Relaxed structures: YSi2

In YSi2, every Si atom was replaced by Ga, Ge, Sn or Pb. Each began in the structure of YSi2, and the atoms and the lattice relaxed within its symmetry.

YSi2 (I41/amd), relaxed in WC (GPAW):
{"group": "I4_1/amd", "origin": 2, "cell": {"a": 3.915, "c": 14.711}, "sites": [["Si", "8e", 0, 0.25, 0.7936], ["Y", "4b", 0, 0.25, 0.375]]}

YSi2 (I41/amd), relaxed in GAM (VASP):
{"group": "I4_1/amd", "origin": 2, "cell": {"a": 3.824, "c": 14.247}, "sites": [["Si", "8e", 0, 0.25, 0.793], ["Y", "4b", 0, 0.25, 0.375]]}

YGa2 (I41/amd), relaxed in r2SCAN (our DFT code):
{"group": "I4_1/amd", "origin": 2, "cell": {"a": 4.146, "c": 14.561}, "sites": [["Ga", "8e", 0, 0.25, 0.7923], ["Y", "4b", 0, 0.25, 0.375]]}

YGa2 (I41/amd), relaxed in PBEsol (our DFT code):
{"group": "I4_1/amd", "origin": 2, "cell": {"a": 4.099, "c": 14.518}, "sites": [["Ga", "8e", 0, 0.25, 0.7924], ["Y", "4b", 0, 0.25, 0.375]]}

YGa2 (I41/amd), relaxed in GAM (VASP):
{"group": "I4_1/amd", "origin": 2, "cell": {"a": 4.107, "c": 15.23}, "sites": [["Ga", "8e", 0, 0.25, 0.7933], ["Y", "4b", 0, 0.25, 0.375]]}

YGa2 (I41/amd), relaxed in r2SCAN+SOC (our DFT code):
{"group": "I4_1/amd", "origin": 2, "cell": {"a": 4.145, "c": 14.561}, "sites": [["Ga", "8e", 0, 0.25, 0.7923], ["Y", "4b", 0, 0.25, 0.375]]}

YGa2 (I41/amd), relaxed in LDA (CP2K):
{"group": "I4_1/amd", "origin": 2, "cell": {"a": 4.052, "c": 14.376}, "sites": [["Ga", "8e", 0, 0.25, 0.7925], ["Y", "4b", 0, 0.25, 0.375]]}

YGe2 (I41/amd), relaxed in WC (GPAW):
{"group": "I4_1/amd", "origin": 2, "cell": {"a": 3.928, "c": 16.506}, "sites": [["Ge", "8e", 0, 0.25, 0.7971], ["Y", "4b", 0, 0.25, 0.375]]}

YGe2 (I41/amd), relaxed in GAM (VASP):
{"group": "I4_1/amd", "origin": 2, "cell": {"a": 3.96, "c": 16.973}, "sites": [["Ge", "8e", 0, 0.25, 0.7962], ["Y", "4b", 0, 0.25, 0.375]]}

YGe2 (I41/amd), relaxed in LDA (CP2K):
{"group": "I4_1/amd", "origin": 2, "cell": {"a": 3.885, "c": 16.217}, "sites": [["Ge", "8e", 0, 0.25, 0.7967], ["Y", "4b", 0, 0.25, 0.375]]}

YSn2 (I41/amd), unstable to distortion according to a learned potential, relaxed in PBEsol (our DFT code):
{"group": "I4_1/amd", "origin": 2, "cell": {"a": 4.124, "c": 19.521}, "sites": [["Sn", "8e", 0, 0.25, 0.8005], ["Y", "4b", 0, 0.25, 0.375]]}

YSn2 (I41/amd), unstable to distortion according to a learned potential, relaxed in GAM (VASP) (doubtful: it relaxed to a cell whose proportions differ from the given one's by over 8%):
{"group": "I4_1/amd", "origin": 2, "cell": {"a": 4.072, "c": 21.524}, "sites": [["Sn", "8e", 0, 0.25, 0.8017], ["Y", "4b", 0, 0.25, 0.375]]}

YSn2 (I41/amd), unstable to distortion according to a learned potential, relaxed in r2SCAN+SOC (our DFT code):
{"group": "I4_1/amd", "origin": 2, "cell": {"a": 4.178, "c": 19.626}, "sites": [["Sn", "8e", 0, 0.25, 0.8003], ["Y", "4b", 0, 0.25, 0.375]]}

YSn2 (I41/amd), unstable to distortion according to a learned potential, relaxed in LDA (CP2K):
{"group": "I4_1/amd", "origin": 2, "cell": {"a": 4.082, "c": 19.175}, "sites": [["Sn", "8e", 0, 0.25, 0.8002], ["Y", "4b", 0, 0.25, 0.375]]}

YPb2 (I41/amd), unstable to distortion according to a learned potential, relaxed in PBEsol (our DFT code):
{"group": "I4_1/amd", "origin": 2, "cell": {"a": 4.097, "c": 21.594}, "sites": [["Pb", "8e", 0, 0.25, 0.8021], ["Y", "4b", 0, 0.25, 0.375]]}

YPb2 (I41/amd), unstable to distortion according to a learned potential, relaxed in r2SCAN+SOC (our DFT code):
{"group": "I4_1/amd", "origin": 2, "cell": {"a": 4.173, "c": 21.386}, "sites": [["Pb", "8e", 0, 0.25, 0.8026], ["Y", "4b", 0, 0.25, 0.375]]}

YPb2 (I41/amd), unstable to distortion according to a learned potential, relaxed in HSE06 (our DFT code):
{"group": "I4_1/amd", "origin": 2, "cell": {"a": 4.249, "c": 20.714}, "sites": [["Pb", "8e", 0, 0.25, 0.8017], ["Y", "4b", 0, 0.25, 0.375]]}

YPb2 (I41/amd), unstable to distortion according to a learned potential, relaxed in LDA (CP2K):
{"group": "I4_1/amd", "origin": 2, "cell": {"a": 4.118, "c": 20.227}, "sites": [["Pb", "8e", 0, 0.25, 0.8015], ["Y", "4b", 0, 0.25, 0.375]]}

YGe2 (I41/amd), held on the lattice of YSi2, relaxed in r2SCAN (our DFT code):
{"group": "I4_1/amd", "origin": 2, "cell": {"a": 3.977, "c": 14.553}, "sites": [["Ge", "8e", 0, 0.25, 0.7936], ["Y", "4b", 0, 0.25, 0.375]]}

YGe2 (I41/amd), held on the lattice of YSi2, relaxed in PBEsol (our DFT code):
{"group": "I4_1/amd", "origin": 2, "cell": {"a": 3.916, "c": 14.639}, "sites": [["Ge", "8e", 0, 0.25, 0.7942], ["Y", "4b", 0, 0.25, 0.375]]}

YGe2 (I41/amd), held on the lattice of YSi2, relaxed in GAM (VASP):
{"group": "I4_1/amd", "origin": 2, "cell": {"a": 3.825, "c": 14.238}, "sites": [["Ge", "8e", 0, 0.25, 0.7937], ["Y", "4b", 0, 0.25, 0.375]]}

YGe2 (I41/amd), held on the lattice of YSi2, relaxed in r2SCAN+SOC (our DFT code):
{"group": "I4_1/amd", "origin": 2, "cell": {"a": 3.974, "c": 14.576}, "sites": [["Ge", "8e", 0, 0.25, 0.7936], ["Y", "4b", 0, 0.25, 0.375]]}

YGe2 (I41/amd), held on the lattice of YSi2, relaxed in LDA (CP2K):
{"group": "I4_1/amd", "origin": 2, "cell": {"a": 3.881, "c": 14.465}, "sites": [["Ge", "8e", 0, 0.25, 0.794], ["Y", "4b", 0, 0.25, 0.375]]}
